Relaxed structures: Sr3YZn4

Films of Sr3YZn4 with (110) faces were cut to different thicknesses. Each has the bulk's composition, and bare surfaces. Indices refer to the conventional cell of the ordered crystal (P4/mmm). The in-plane lattice was held at the bulk's, and all atoms relaxed.

Sr3YZn4 (P4/mmm), relaxed in r2SCAN+D3(BJ)-ATM:
{"group": "P4/mmm", "cell": {"a": 3.767, "c": 15.124}, "sites": [["Sr", "1a", 0, 0, 0], ["Sr", "2g", 0, 0, 0.2601], ["Y", "1b", 0, 0, 0.5], ["Zn", "2h", 0.5, 0.5, 0.1275], ["Zn", "2h", 0.5, 0.5, 0.4007]]}

The (110) surface of Sr3YZn4 (P4/mmm), 5.3 Å film, relaxed in r2SCAN:
16
Lattice="15.2193 0 0 0 5.3636 0 0 0 15.6418" pbc="T T F"
Sr 0 2.682 5.639
Sr 3.892 2.682 6.404
Sr 11.327 2.682 6.404
Zn 6.068 0 6.601
Zn 9.152 0 6.601
Y 7.61 2.682 6.666
Zn 1.324 0 7.072
Zn 13.895 0 7.072
Zn 1.324 2.682 8.57
Zn 13.895 2.682 8.57
Y 7.61 0 8.976
Zn 6.068 2.682 9.041
Zn 9.152 2.682 9.041
Sr 3.892 0 9.238
Sr 11.327 0 9.238
Sr 0 0 10.003

The (110) surface of Sr3YZn4 (P4/mmm), 5.3 Å film, relaxed in PBEsol:
16
Lattice="14.9959 0 0 0 5.2838 0 0 0 15.6418" pbc="T T F"
Sr 0 2.642 5.65
Sr 3.815 2.642 6.414
Sr 11.181 2.642 6.414
Zn 5.936 0 6.639
Zn 9.06 0 6.639
Y 7.498 2.642 6.682
Zn 1.327 0 7.089
Zn 13.669 0 7.089
Zn 1.327 2.642 8.553
Zn 13.669 2.642 8.553
Y 7.498 0 8.959
Zn 5.936 2.642 9.003
Zn 9.06 2.642 9.003
Sr 3.815 0 9.227
Sr 11.181 0 9.227
Sr 0 0 9.992

The (110) surface of Sr3YZn4 (P4/mmm), 7.9 Å film, relaxed in r2SCAN:
24
Lattice="15.2193 0 0 0 5.3636 0 0 0 18.2835" pbc="T T F"
Sr 0 2.682 6.34
Sr 3.983 2.682 6.283
Sr 11.236 2.682 6.283
Zn 1.954 0 6.65
Zn 6.144 0 6.594
Zn 9.076 0 6.594
Zn 13.265 0 6.65
Y 7.61 2.682 6.692
Sr 0 0 9.142
Sr 3.995 0 9.142
Y 7.61 0 9.142
Sr 11.224 0 9.142
Zn 1.983 2.682 9.142
Zn 5.959 2.682 9.142
Zn 9.26 2.682 9.142
Zn 13.236 2.682 9.142
Zn 1.954 0 11.634
Zn 13.265 0 11.634
Y 7.61 2.682 11.592
Zn 6.144 0 11.689
Zn 9.076 0 11.689
Sr 0 2.682 11.944
Sr 3.983 2.682 12.001
Sr 11.236 2.682 12.001

The (110) surface of Sr3YZn4 (P4/mmm), 7.9 Å film, relaxed in PBEsol:
24
Lattice="14.9959 0 0 0 5.2838 0 0 0 18.2835" pbc="T T F"
Sr 3.921 2.642 6.317
Sr 11.075 2.642 6.317
Sr 0 2.642 6.392
Zn 6.018 0 6.648
Zn 8.978 0 6.648
Zn 1.925 0 6.672
Zn 13.07 0 6.672
Y 7.498 2.642 6.747
Sr 0 0 9.142
Sr 3.922 0 9.142
Y 7.498 0 9.142
Sr 11.074 0 9.142
Zn 1.984 2.642 9.142
Zn 5.822 2.642 9.142
Zn 9.174 2.642 9.142
Zn 13.012 2.642 9.142
Y 7.498 2.642 11.536
Zn 1.925 0 11.612
Zn 6.018 0 11.636
Zn 8.978 0 11.636
Zn 13.07 0 11.612
Sr 0 2.642 11.892
Sr 3.921 2.642 11.966
Sr 11.075 2.642 11.966

The (110) surface of Sr3YZn4 (P4/mmm), 10.6 Å film, relaxed in r2SCAN:
32
Lattice="15.2193 0 0 0 5.3636 0 0 0 20.9253" pbc="T T F"
Sr 0 2.682 6.115
Sr 3.995 2.682 6.188
Sr 11.224 2.682 6.188
Zn 1.9 0 6.67
Zn 6.182 0 6.672
Zn 9.037 0 6.672
Zn 13.319 0 6.67
Y 7.61 2.682 6.788
Zn 1.902 2.682 8.694
Zn 13.317 2.682 8.694
Sr 3.907 0 9.1
Sr 11.312 0 9.1
Zn 5.917 2.682 9.102
Zn 9.302 2.682 9.102
Sr 0 0 9.186
Y 7.61 0 9.279
Y 7.61 2.682 11.646
Sr 0 2.682 11.739
Zn 5.917 0 11.823
Zn 9.302 0 11.823
Sr 3.907 2.682 11.825
Sr 11.312 2.682 11.825
Zn 1.902 0 12.232
Zn 13.317 0 12.232
Y 7.61 0 14.137
Zn 1.9 2.682 14.255
Zn 6.182 2.682 14.253
Zn 9.037 2.682 14.253
Zn 13.319 2.682 14.255
Sr 3.995 0 14.737
Sr 11.224 0 14.737
Sr 0 0 14.811

The (110) surface of Sr3YZn4 (P4/mmm), 10.6 Å film, relaxed in PBEsol:
32
Lattice="14.9959 0 0 0 5.2838 0 0 0 20.9253" pbc="T T F"
Sr 0 2.642 6.188
Sr 3.938 2.642 6.245
Sr 11.058 2.642 6.245
Zn 1.873 0 6.746
Zn 6.061 0 6.74
Zn 8.935 0 6.74
Zn 13.123 0 6.746
Y 7.498 2.642 6.826
Zn 1.892 2.642 8.73
Zn 13.104 2.642 8.73
Sr 3.847 0 9.135
Sr 11.149 0 9.135
Zn 5.813 2.642 9.11
Zn 9.183 2.642 9.11
Sr 0 0 9.219
Y 7.498 0 9.304
Y 7.498 2.642 11.622
Sr 0 2.642 11.706
Zn 5.813 0 11.815
Zn 9.183 0 11.815
Sr 3.847 2.642 11.791
Sr 11.149 2.642 11.791
Zn 1.892 0 12.195
Zn 13.104 0 12.195
Y 7.498 0 14.099
Zn 1.873 2.642 14.179
Zn 6.061 2.642 14.185
Zn 8.935 2.642 14.185
Zn 13.123 2.642 14.179
Sr 0 0 14.737
Sr 3.938 0 14.68
Sr 11.058 0 14.68

The (110) surface of Sr3YZn4 (P4/mmm), 13.2 Å film, relaxed in r2SCAN:
40
Lattice="15.2193 0 0 0 5.3636 0 0 0 23.5671" pbc="T T F"
Sr 0 2.682 6.149
Sr 4.008 2.682 6.215
Sr 11.212 2.682 6.215
Zn 1.942 0 6.585
Zn 6.211 0 6.642
Zn 9.009 0 6.642
Zn 13.278 0 6.585
Y 7.61 2.682 6.74
Zn 1.948 2.682 8.828
Zn 13.271 2.682 8.828
Sr 0 0 9.091
Sr 3.952 0 9.079
Sr 11.267 0 9.079
Zn 5.99 2.682 9.153
Zn 9.23 2.682 9.153
Y 7.61 0 9.295
Zn 1.905 0 11.784
Zn 5.985 0 11.784
Zn 9.235 0 11.784
Zn 13.314 0 11.784
Sr 0 2.682 11.784
Sr 3.889 2.682 11.784
Y 7.61 2.682 11.784
Sr 11.331 2.682 11.784
Y 7.61 0 14.272
Zn 5.99 2.682 14.414
Zn 9.23 2.682 14.414
Sr 0 0 14.477
Sr 3.952 0 14.488
Sr 11.267 0 14.488
Zn 1.948 2.682 14.739
Zn 13.271 2.682 14.739
Y 7.61 2.682 16.828
Zn 6.211 0 16.925
Zn 9.009 0 16.925
Zn 1.942 0 16.982
Zn 13.278 0 16.982
Sr 0 2.682 17.418
Sr 4.008 2.682 17.352
Sr 11.212 2.682 17.352

The (110) surface of Sr3YZn4 (P4/mmm), 13.2 Å film, relaxed in PBEsol:
40
Lattice="14.9959 0 0 0 5.2838 0 0 0 23.5671" pbc="T T F"
Sr 0 2.642 6.244
Sr 3.949 2.642 6.297
Sr 11.047 2.642 6.297
Zn 1.923 0 6.662
Zn 6.081 0 6.73
Zn 8.915 0 6.73
Zn 13.073 0 6.662
Y 7.498 2.642 6.807
Zn 1.933 2.642 8.893
Zn 13.063 2.642 8.893
Sr 0 0 9.136
Sr 3.886 0 9.133
Sr 11.11 0 9.133
Zn 5.881 2.642 9.181
Zn 9.115 2.642 9.181
Y 7.498 0 9.32
Zn 1.876 0 11.784
Zn 5.886 0 11.784
Zn 9.11 0 11.784
Zn 13.12 0 11.784
Sr 0 2.642 11.784
Sr 3.828 2.642 11.784
Y 7.498 2.642 11.784
Sr 11.168 2.642 11.784
Y 7.498 0 14.247
Sr 0 0 14.431
Sr 3.886 0 14.435
Sr 11.11 0 14.435
Zn 5.881 2.642 14.386
Zn 9.115 2.642 14.386
Zn 1.933 2.642 14.674
Zn 13.063 2.642 14.674
Zn 6.081 0 16.837
Zn 8.915 0 16.837
Y 7.498 2.642 16.76
Zn 1.923 0 16.905
Zn 13.073 0 16.905
Sr 0 2.642 17.323
Sr 3.949 2.642 17.27
Sr 11.047 2.642 17.27

The (110) surface of Sr3YZn4 (P4/mmm), 13.2 Å film, relaxed in r2SCAN+D3(BJ)-ATM:
40
Lattice="15.1219 0 0 0 5.3276 0 0 0 23.5671" pbc="T T F"
Sr 0 2.664 6.161
Sr 3.977 2.664 6.229
Sr 11.145 2.664 6.229
Zn 1.928 0 6.61
Zn 13.194 0 6.61
Zn 6.157 0 6.668
Zn 8.965 0 6.668
Y 7.561 2.664 6.747
Zn 1.931 2.664 8.845
Zn 13.191 2.664 8.845
Sr 0 0 9.108
Sr 3.921 0 9.096
Sr 11.201 0 9.096
Zn 5.946 2.664 9.159
Zn 9.176 2.664 9.159
Y 7.561 0 9.306
Zn 1.894 0 11.784
Zn 5.937 0 11.784
Zn 9.185 0 11.784
Zn 13.228 0 11.784
Sr 0 2.664 11.784
Sr 3.86 2.664 11.784
Y 7.561 2.664 11.784
Sr 11.262 2.664 11.784
Y 7.561 0 14.261
Zn 5.946 2.664 14.408
Zn 9.176 2.664 14.408
Sr 0 0 14.459
Sr 3.921 0 14.471
Sr 11.201 0 14.471
Zn 1.931 2.664 14.722
Zn 13.191 2.664 14.722
Y 7.561 2.664 16.82
Zn 6.157 0 16.899
Zn 8.965 0 16.899
Zn 1.928 0 16.957
Zn 13.194 0 16.957
Sr 3.977 2.664 17.338
Sr 11.145 2.664 17.338
Sr 0 2.664 17.406
